Computed properties of MnPd9Au2 (P4/mmm)

The starting structure is a calculated one from the Alexandria database (agm005870636).

VASP relaxed the cell in PBEsol, with PBE PAW potentials (Mn_pv, Pd, Au), a 500 eV cutoff, Gaussian smearing of 0.1 eV. A copy was also relaxed with the machine-learned potential PET-OMat-S.

Computing times, on virtual CPUs of a shared Intel Xeon server
Method | k-points | One run
PBEsol (VASP) | 8×8×3 | not given
revTPSS (VASP) | 8×8×3 | not given
PET-OMat-S | n/a | under 1 s on 1 CPU
PBEsol+DMFT (w2dynamics) | 10×10×4 | 18 min on 16 CPUs
One run is the wall time to compute the 12-atom cell from scratch, at fixed geometry with those k-points, plus any analysis of its bands, orbitals and charges, which differs between methods. DMFT's k-points and times are for primitive cells, which can have fewer atoms, and one run covers its bands and all the iterations of its loop.

The formation energy's elemental references include antiferromagnetic fcc Mn. The anisotropy is the energy with the spins across an axis, as a mean over such directions, less that with them along it. Here that axis is the crystal's main axis of symmetry. It is the spin-orbit part alone, with no dipolar or shape energy, for a perfectly ordered crystal at 0 K, from the magnetic force theorem on a finer k-mesh than the one listed (in the first method, 17×17×6). In tests on 17 metals, PBEsol gave the measured sign for 16, but came within a factor of two for only 10. The spins were started parallel, and another order may lie lower.

data_MnPd9Au2
_symmetry_space_group_name_H-M 'P4/mmm'
_symmetry_Int_Tables_number 123
_cell_length_a 3.904
_cell_length_b 3.904
_cell_length_c 11.688
_cell_angle_alpha 90
_cell_angle_beta 90
_cell_angle_gamma 90
loop_
_atom_site_label
_atom_site_fract_x
_atom_site_fract_y
_atom_site_fract_z
Mn1 0 0 0
Pd1 0.5 0.5 0
Pd2 0 0.5 0.5
Pd3 0.5 0.5 0.3295
Pd4 0 0.5 0.1603
Au1 0 0 0.3311

Property | PBEsol | PET-OMat-S
Formation energy (eV/atom) | −0.101 | −0.132
Spin moment per atom (μB) | 0.44 | n/a
Volume per atom (Å³) | 14.85 | 15.63
Magnetocrystalline anisotropy (positive for an easy axis), in meV/atom | 0.016 | n/a

It has no band gap in PBEsol, and the states at the Fermi level are mainly Pd d. Dynamical mean-field theory (PBEsol+DMFT in w2dynamics; U = 6 eV and J = 0.76 eV on Mn d; U = 5.1 eV and J = 0.7 eV on Pd d) describes the paramagnet at 600 K. Such results depend on U and J. The paramagnet is a metal whose carriers scatter off the localised d electrons of Mn, so no mass enhancement is given. It has unscreened d moments of up to 4.1 μB.

At 0 K, PET-OMat-S finds no imaginary vibration in a supercell of 48 atoms.